Relaxed structures: MgSiAs2

One point defect at a time was put into MgSiAs2: Mg vacancy; Li interstitial. The perfect cell has 52 atoms. Its lattice was held, and the atoms relaxed.

A neutral Mg vacancy in MgSiAs2 (R-3m), 52-atom cell, relaxed in PBEsol (VASP):
{"group": "R-3", "cell": {"a": 13.076, "c": 19.673}, "sites": [["As", "6c", 0, 0, 0.2412], ["As", "18f", 0.0232, 0.4308, 0.9074], ["As", "18f", 0.0241, 0.4353, 0.4268], ["As", "18f", 0.051, 0.8704, 0.5726], ["As", "18f", 0.0526, 0.8722, 0.0968], ["Mg", "18f", 0.0333, 0.4423, 0.6665], ["Mg", "18f", 0.0521, 0.872, 0.3326], ["Si", "3b", 0, 0, 0.5], ["Si", "18f", 0.0228, 0.4366, 0.1658], ["Si", "18f", 0.0518, 0.8718, 0.8323]]}

A neutral Li interstitial in MgSiAs2 (R-3m), 52-atom cell, relaxed in PBEsol (VASP):
{"group": "R3", "cell": {"a": 13.076, "c": 19.673}, "sites": [["As", "3a", 0, 0, 0.3676], ["As", "3a", 0, 0, 0.856], ["As", "9b", 0.0205, 0.4334, 0.0425], ["As", "9b", 0.0294, 0.4358, 0.5217], ["As", "9b", 0.0539, 0.8739, 0.7106], ["As", "9b", 0.0553, 0.8658, 0.1912], ["As", "9b", 0.0966, 0.7432, 0.0433], ["As", "9b", 0.1008, 0.7442, 0.5202], ["As", "9b", 0.1751, 0.0488, 0.5178], ["As", "9b", 0.1804, 0.0501, 0.0438], ["Li", "3a", 0, 0, 0.2371], ["Mg", "3a", 0, 0, 0.616], ["Mg", "9b", 0.0285, 0.4401, 0.2808], ["Mg", "9b", 0.0475, 0.8702, 0.948], ["Mg", "9b", 0.1054, 0.7416, 0.283], ["Mg", "9b", 0.1879, 0.4611, 0.953], ["Si", "3a", 0, 0, 0.109], ["Si", "9b", 0.0243, 0.4352, 0.7825], ["Si", "9b", 0.0503, 0.8716, 0.4443], ["Si", "9b", 0.1055, 0.7456, 0.7838], ["Si", "9b", 0.179, 0.0535, 0.7832]]}
